Relaxed structures: MgPb3S2Se2

Films of MgPb3S2Se2 with (10-10) faces were cut to different thicknesses. Each has the bulk's composition, and bare surfaces. Indices refer to the conventional cell of the ordered crystal (R-3m). The in-plane lattice was held at the bulk's, and all atoms relaxed.

The (10-10) surface of MgPb3S2Se2 (R-3m), 3.6 Å film, relaxed in HSE06:
24
Lattice="41.3048 0 0 0 4.1466 0 0 0 15.3714" pbc="T T F"
Pb 17.699 0 5.856
Se 19.787 2.073 5.99
Pb 2.618 2.073 6.13
Pb 23.605 2.073 6.648
Pb 34.579 2.073 6.787
Se 32.536 0 6.89
S 0.905 0 7.177
S 16.557 2.073 7.474
S 25.994 2.073 7.517
Mg 40.767 2.073 7.507
Se 4.789 2.073 7.648
Pb 6.884 0 7.686
Mg 27.537 0 7.686
Se 8.979 2.073 7.724
Mg 14.306 2.073 7.864
S 29.079 2.073 7.855
S 38.516 2.073 7.897
S 12.863 0 8.195
Se 22.537 0 8.481
Pb 20.494 2.073 8.585
Pb 31.468 2.073 8.723
Pb 11.15 2.073 9.241
Se 35.286 2.073 9.382
Pb 37.374 0 9.516

The (10-10) surface of MgPb3S2Se2 (R-3m), 3.6 Å film, relaxed in PBEsol:
24
Lattice="40.9627 0 0 0 4.1069 0 0 0 15.3714" pbc="T T F"
Pb 17.655 0 5.828
Se 19.737 2.053 5.868
Pb 2.492 2.053 6.225
Se 32.37 0 6.803
Pb 23.345 2.053 6.759
Pb 34.435 2.053 6.839
S 0.733 0 7.217
Mg 40.227 2.053 7.455
S 16.672 2.053 7.573
S 25.756 2.053 7.616
Pb 6.827 0 7.686
Mg 27.308 0 7.686
Se 4.738 2.053 7.653
Se 8.916 2.053 7.719
S 28.86 2.053 7.755
S 37.945 2.053 7.798
Mg 14.39 2.053 7.917
S 12.921 0 8.154
Pb 20.182 2.053 8.533
Se 22.246 0 8.569
Pb 31.272 2.053 8.612
Pb 11.163 2.053 9.146
Pb 36.962 0 9.543
Se 34.88 2.053 9.504

The (10-10) surface of MgPb3S2Se2 (R-3m), 3.6 Å film, relaxed in r2SCAN:
24
Lattice="41.5306 0 0 0 4.1421 0 0 0 15.3714" pbc="T T F"
Pb 17.783 0 5.861
Se 19.885 2.071 5.992
Pb 2.633 2.071 6.153
Pb 23.741 2.071 6.653
Pb 34.768 2.071 6.786
Se 32.71 0 6.889
S 0.919 0 7.23
S 16.63 2.071 7.486
S 26.13 2.071 7.547
Mg 41.007 2.071 7.535
Pb 6.922 0 7.686
Mg 27.687 0 7.686
Se 4.818 2.071 7.661
Se 9.025 2.071 7.71
Mg 14.367 2.071 7.836
S 29.244 2.071 7.824
S 38.745 2.071 7.885
S 12.924 0 8.142
Se 22.665 0 8.483
Pb 20.606 2.071 8.586
Pb 31.633 2.071 8.718
Pb 11.21 2.071 9.219
Se 35.489 2.071 9.38
Pb 37.591 0 9.511

The (10-10) surface of MgPb3S2Se2 (R-3m), 4.7 Å film, relaxed in HSE06:
32
Lattice="41.3048 0 0 0 4.1466 0 0 0 16.5571" pbc="T T F"
S 40.462 2.073 6.051
Pb 38.659 0 6.28
Pb 2.117 2.073 6.544
Pb 17.731 0 6.644
Se 19.729 2.073 6.763
Pb 8.085 0 7.023
Se 10.076 2.073 7.069
Se 5.093 2.073 7.347
S 14.981 2.073 7.261
Pb 32.831 2.073 7.319
Pb 22.993 2.073 7.413
Se 35.969 2.073 7.354
S 29.691 2.073 7.596
Mg 12.63 2.073 7.998
Mg 28.473 0 8.095
S 1.693 0 8.275
S 25.843 2.073 8.282
Mg 40.368 2.073 8.462
Mg 14.906 0 8.559
S 39.15 0 8.961
Pb 4.544 0 9.144
Se 22.444 0 9.21
Se 32.872 0 9.203
Pb 36.01 0 9.238
S 12.555 0 9.296
Se 17.46 0 9.488
Pb 19.452 2.073 9.534
Se 7.807 0 9.794
Pb 9.805 2.073 9.913
Pb 25.419 0 10.013
Pb 30.183 2.073 10.277
S 28.379 0 10.507

The (10-10) surface of MgPb3S2Se2 (R-3m), 4.7 Å film, relaxed in PBEsol:
32
Lattice="40.9627 0 0 0 4.1069 0 0 0 16.5571" pbc="T T F"
S 40.137 2.053 6.096
Pb 38.302 0 6.367
Pb 2.026 2.053 6.63
Pb 17.57 0 6.735
Se 19.602 2.053 6.768
Pb 7.922 0 7.014
Se 9.956 2.053 6.995
Se 5.106 2.053 7.31
S 14.907 2.053 7.3
Pb 32.512 2.053 7.326
Se 35.715 2.053 7.33
Pb 22.708 2.053 7.417
S 29.468 2.053 7.52
Mg 12.506 2.053 7.921
Mg 28.179 0 8.033
S 25.702 2.053 8.171
S 1.606 0 8.386
Mg 40.092 2.053 8.524
Mg 14.802 0 8.636
S 38.803 0 9.037
Pb 4.6 0 9.14
Se 22.203 0 9.248
Se 32.556 0 9.227
Pb 35.76 0 9.231
S 12.401 0 9.257
Pb 19.387 2.053 9.543
Se 17.353 0 9.562
Se 7.706 0 9.789
Pb 9.739 2.053 9.822
Pb 25.282 0 9.927
Pb 29.969 2.053 10.19
S 28.134 0 10.461

The (10-10) surface of MgPb3S2Se2 (R-3m), 4.7 Å film, relaxed in r2SCAN:
32
Lattice="41.5306 0 0 0 4.1421 0 0 0 16.5571" pbc="T T F"
S 40.699 2.071 6.059
Pb 38.882 0 6.28
Pb 17.826 0 6.626
Pb 2.126 2.071 6.555
Se 19.835 2.071 6.767
Pb 8.14 0 7.017
Se 10.144 2.071 7.085
Se 5.122 2.071 7.348
S 15.053 2.071 7.255
Pb 33.011 2.071 7.319
Se 36.165 2.071 7.346
Pb 23.108 2.071 7.403
S 29.856 2.071 7.588
Mg 12.7 2.071 8.002
Mg 28.625 0 8.082
S 1.7 0 8.299
S 25.987 2.071 8.258
Mg 40.593 2.071 8.475
Mg 14.987 0 8.555
S 39.361 0 8.969
Pb 4.579 0 9.154
Se 22.565 0 9.21
Se 33.052 0 9.211
Pb 36.206 0 9.238
S 12.635 0 9.302
Se 17.543 0 9.472
Pb 19.547 2.071 9.54
Se 7.852 0 9.79
Pb 9.861 2.071 9.931
Pb 25.561 0 10.002
Pb 30.336 2.071 10.277
S 28.519 0 10.498

The (10-10) surface of MgPb3S2Se2 (R-3m), 5.9 Å film, relaxed in HSE06:
40
Lattice="41.3048 0 0 0 4.1466 0 0 0 17.7428" pbc="T T F"
Pb 23.407 2.073 5.684
Mg 27.855 0 6.016
S 29.107 2.073 5.985
Pb 2.802 2.073 6.386
Se 9.75 2.073 6.403
S 25.873 2.073 6.445
Pb 7.869 0 6.609
Se 18.342 2.073 6.938
S 39.84 2.073 6.926
Se 22.371 0 7.338
Se 5.202 2.073 7.566
Pb 38.292 0 7.652
Pb 35.07 2.073 7.651
S 1.617 0 7.798
Mg 27.64 2.073 8.107
Pb 16.984 0 8.184
Se 33.209 0 8.166
Pb 30.757 2.073 8.611
S 12.814 0 8.733
Mg 0 2.073 8.871
Pb 20.652 2.073 8.871
S 28.491 0 9.01
Pb 10.547 2.073 9.132
Se 8.096 0 9.577
Pb 24.321 0 9.559
Mg 13.665 2.073 9.636
S 39.688 0 9.944
Pb 3.012 0 10.091
Pb 6.235 2.073 10.092
Se 36.102 2.073 10.177
Se 18.934 0 10.405
S 1.465 2.073 10.817
Se 22.962 2.073 10.805
Pb 33.436 0 11.134
S 15.431 2.073 11.297
Se 31.554 2.073 11.34
Pb 38.503 2.073 11.357
Mg 13.45 0 11.727
S 12.198 2.073 11.758
Pb 17.898 2.073 12.059

The (10-10) surface of MgPb3S2Se2 (R-3m), 5.9 Å film, relaxed in PBEsol:
40
Lattice="40.9627 0 0 0 4.1069 0 0 0 17.7428" pbc="T T F"
Pb 23.191 2.053 5.656
Mg 27.51 0 6.123
S 28.802 2.053 6.076
Pb 2.741 2.053 6.345
Se 9.581 2.053 6.444
S 25.601 2.053 6.623
Pb 7.693 0 6.732
S 39.431 2.053 6.978
Se 18.094 2.053 7.112
Se 22.043 0 7.218
Se 5.123 2.053 7.586
Pb 34.849 2.053 7.612
S 1.547 0 7.74
Pb 37.89 0 7.784
Se 32.953 0 8.068
Mg 27.435 2.053 8.254
Pb 16.799 0 8.453
S 12.633 0 8.59
Pb 30.55 2.053 8.603
Mg 0 2.053 8.871
Pb 20.481 2.053 8.871
Pb 10.412 2.053 9.14
S 28.329 0 9.153
Pb 24.164 0 9.289
Mg 13.527 2.053 9.489
Se 8.009 0 9.675
Pb 3.073 0 9.959
S 39.416 0 10.003
Pb 6.114 2.053 10.131
Se 35.839 2.053 10.157
Se 18.92 0 10.525
Se 22.869 2.053 10.631
S 1.532 2.053 10.765
Pb 33.269 0 11.011
S 15.361 2.053 11.119
Se 31.381 2.053 11.299
Pb 38.222 2.053 11.398
Mg 13.453 0 11.619
S 12.161 2.053 11.667
Pb 17.772 2.053 12.087

The (10-10) surface of MgPb3S2Se2 (R-3m), 5.9 Å film, relaxed in r2SCAN:
40
Lattice="41.5306 0 0 0 4.1421 0 0 0 17.7428" pbc="T T F"
Pb 23.544 2.071 5.685
Mg 27.956 0 6.04
S 29.22 2.071 5.986
Pb 2.814 2.071 6.4
Se 9.783 2.071 6.433
S 25.991 2.071 6.543
Pb 7.889 0 6.638
S 40.085 2.071 6.9
Se 18.442 2.071 6.96
Se 22.469 0 7.315
Pb 38.517 0 7.621
Se 5.206 2.071 7.609
Pb 35.284 2.071 7.607
S 1.613 0 7.817
Se 33.412 0 8.138
Mg 27.819 2.071 8.15
Pb 17.078 0 8.221
Pb 30.946 2.071 8.584
S 12.85 0 8.697
Mg 0 2.071 8.871
Pb 20.765 2.071 8.871
S 28.681 0 9.046
Pb 10.584 2.071 9.159
Pb 24.453 0 9.522
Se 8.119 0 9.604
Mg 13.712 2.071 9.593
S 39.918 0 9.926
Pb 3.013 0 10.121
Pb 6.247 2.071 10.136
Se 36.324 2.071 10.134
Se 19.061 0 10.428
S 1.445 2.071 10.843
Se 23.088 2.071 10.783
Pb 33.642 0 11.105
S 15.539 2.071 11.199
Se 31.747 2.071 11.309
Pb 38.717 2.071 11.343
Mg 13.574 0 11.703
S 12.31 2.071 11.756
Pb 17.986 2.071 12.058
